Relaxed structures: Ba3CaRu2O9

In Ba3CaRu2O9, a fraction x of the Ru atoms was replaced by Fe. Every composition used one cell of 15 atoms with 2 of these sites, and the atoms and the lattice relaxed.

Ba3CaFeRuO9 (P3m1), spin-polarized, relaxed in PBEsol (doubtful):
{"group": "P3m1", "cell": {"a": 5.691, "c": 7.038}, "sites": [["Ba", "1a", 0, 0, 0.9996], ["Ba", "1b", "1/3", "2/3", 0.3251], ["Ba", "1c", "2/3", "1/3", 0.6741], ["Ca", "1a", 0, 0, 0.5063], ["Fe", "1b", "1/3", "2/3", 0.8338], ["O", "3d", 0.0047, 0.5024, 0.9971], ["O", "3d", 0.1836, 0.3672, 0.6918], ["O", "3d", 0.3558, 0.1779, 0.3127], ["Ru", "1c", "2/3", "1/3", 0.1562]]}

Ba3CaFeRuO9 (P3m1), spin-polarized, relaxed in HSE06:
{"group": "P3m1", "cell": {"a": 5.735, "c": 7.118}, "sites": [["Ba", "1a", 0, 0, 0.0023], ["Ba", "1b", "1/3", "2/3", 0.3148], ["Ba", "1c", "2/3", "1/3", 0.6793], ["Ca", "1a", 0, 0, 0.5018], ["Fe", "1b", "1/3", "2/3", 0.8294], ["O", "3d", 0.0054, 0.5027, 0.9973], ["O", "3d", 0.185, 0.37, 0.6941], ["O", "3d", 0.3575, 0.1787, 0.3126], ["Ru", "1c", "2/3", "1/3", 0.1605]]}
